Relaxed structures: FeNi5

Films of FeNi5 with (010) faces were cut to different thicknesses. Each has the bulk's composition, and bare surfaces. The in-plane lattice was held at the bulk's, and all atoms relaxed.

The (010) surface of FeNi5 (Cmmm), 5.2 Å film, spin-polarized, relaxed in PBEsol:
6
Lattice="3.4916 0 0 0 3.4808 0 0 0 16.4721" pbc="T T F"
Ni 0 0 6.563
Ni 1.746 1.74 6.563
Ni 1.746 0 8.236
Fe 0 1.74 8.236
Ni 0 0 9.909
Ni 1.746 1.74 9.909

The (010) surface of FeNi5 (Cmmm), 10.4 Å film, spin-polarized, relaxed in PBEsol:
12
Lattice="3.4916 0 0 0 3.4808 0 0 0 21.6664" pbc="T T F"
Ni 0 0 6.567
Ni 1.746 1.74 6.565
Ni 1.746 0 8.238
Fe 0 1.74 8.205
Ni 0 0 9.95
Ni 1.746 1.74 9.976
Ni 1.746 0 11.691
Ni 0 1.74 11.716
Ni 1.746 1.74 13.429
Fe 0 0 13.461
Ni 1.746 0 15.101
Ni 0 1.74 15.099

The (010) surface of FeNi5 (Cmmm), 15.6 Å film, spin-polarized, relaxed in PBEsol:
18
Lattice="3.4916 0 0 0 3.4808 0 0 0 26.8607" pbc="T T F"
Ni 0 0 6.567
Ni 1.746 1.74 6.564
Ni 1.746 0 8.237
Fe 0 1.74 8.203
Ni 0 0 9.948
Ni 1.746 1.74 9.974
Ni 1.746 0 11.693
Ni 0 1.74 11.72
Fe 0 0 13.43
Ni 1.746 1.74 13.43
Ni 0 1.74 15.141
Ni 1.746 0 15.168
Ni 0 0 16.912
Ni 1.746 1.74 16.886
Ni 1.746 0 18.623
Fe 0 1.74 18.657
Ni 0 0 20.294
Ni 1.746 1.74 20.296

The (010) surface of FeNi5 (Cmmm), 20.8 Å film, spin-polarized, relaxed in PBEsol:
24
Lattice="3.4916 0 0 0 3.4808 0 0 0 32.055" pbc="T T F"
Ni 0 0 6.562
Ni 1.746 1.74 6.559
Ni 1.746 0 8.233
Fe 0 1.74 8.199
Ni 0 0 9.945
Ni 1.746 1.74 9.971
Ni 1.746 0 11.689
Ni 0 1.74 11.716
Fe 0 0 13.428
Ni 1.746 1.74 13.428
Ni 0 1.74 15.138
Ni 1.746 0 15.165
Ni 0 0 16.917
Ni 1.746 1.74 16.89
Ni 1.746 0 18.627
Fe 0 1.74 18.627
Ni 0 0 20.339
Ni 1.746 1.74 20.366
Ni 1.746 0 22.084
Ni 0 1.74 22.11
Ni 1.746 1.74 23.822
Fe 0 0 23.856
Ni 1.746 0 25.496
Ni 0 1.74 25.493
